Crystal record: AlGa3Se4TeS (Pm)

AlGa3Se4TeS was derived from Ga2Se2Te (I41md) by making a 2 + 2 superlattice of Te and S (001) planes, then replacing 25% of the Ga by Al in an ordered pattern.

How was it computed?
VASP relaxed the cell in HSE06, with PBE PAW potentials (Al, S, Ga_d, Se, Te_GW), a 450 eV cutoff, Gaussian smearing of 0.02 eV, 25% exact exchange screened at 0.2 1/Å, and energies, forces and stresses corrected to twice the k-points along each axis by r2SCAN's change. That geometry also served for G0W0@r2SCAN (VASP).

Computing times, on virtual CPUs of a shared Intel Xeon server
Method | k-points | One run
HSE06 (VASP) | 2×2×2 | 9.2 min on 16 CPUs
r2SCAN (VASP) | 3×3×2 | 4.4 min on 4 CPUs
MVS (VASP) | 3×3×2 | 8.6 min on 2 CPUs
M06-2X (VASP) | 2×2×1 | 5.4 min on 8 CPUs
G0W0@r2SCAN (VASP) | 2×2×2 | 24 min on 16 CPUs
One run is the wall time to compute the 20-atom cell from scratch, at fixed geometry with those k-points, plus any analysis of its bands, orbitals and charges, which differs between methods. Semilocal runs correct the energies, forces and stresses of HSE06 (VASP) for a coarse k-mesh, and a single run's time leaves them out.

The G0W0@r2SCAN gap is rough, as its basis and k-mesh aren't fully converged. Spin-orbit coupling is left out of the properties listed below, though the crystal holds Te. The formation energy's elemental references include the S8 molecule. The HSE06 k-mesh is coarse, which can put its gap about 0.05 eV off.

Where are the atoms?
The crystal is monoclinic (Pm). Its primitive cell in POSCAR format:
AlGa3Se4TeS
1.0
0 -7.1697 0
-7.1453 0 0.016
0.0248 0 -11.1164
Ga Al Se S Te
6 2 8 2 2
Direct
0.2641 0.4987 0.4992
0.7718 0.9995 0.0051
0.5 0.2372 0.7515
0 0.727 0.2494
0.7359 0.4987 0.4992
0.2282 0.9995 0.0051
0.5 0.7649 0.7532
0 0.2805 0.2497
0.7471 0.9988 0.7871
0.2543 0.4998 0.2808
0.5 0.2493 0.5334
0 0.7453 0.0315
0.2529 0.9988 0.7871
0.7457 0.4998 0.2808
0.5 0.7476 0.537
0 0.2535 0.034
0.5 0.5027 0.8596
0 0.4958 0.6077
0 0.0032 0.3945
0.5 0.9992 0.1526

What is known of its stability?
At 0 K, the machine-learned potential PET-OMat-S+D3(BJ) finds no imaginary vibration in a supercell of 80 atoms.

What does the calculation predict?
Property | Method and value
Band gap (eV) | HSE06 gives 2.68, G0W0@r2SCAN gives 3.16
Formation energy (eV/atom) | HSE06 gives −0.734
Volume per atom (Å³) | HSE06 gives 28.47

In HSE06 the valence edge is mainly Se p and Te p. M06-2X typically makes a semiconductor's gap 2.3 eV too wide. The hybrid M06-2X in the program VASP disagrees on the band gap, giving 5.15 eV. PBEsol in the program GPAW disagrees on the band gap, giving 1.62 eV.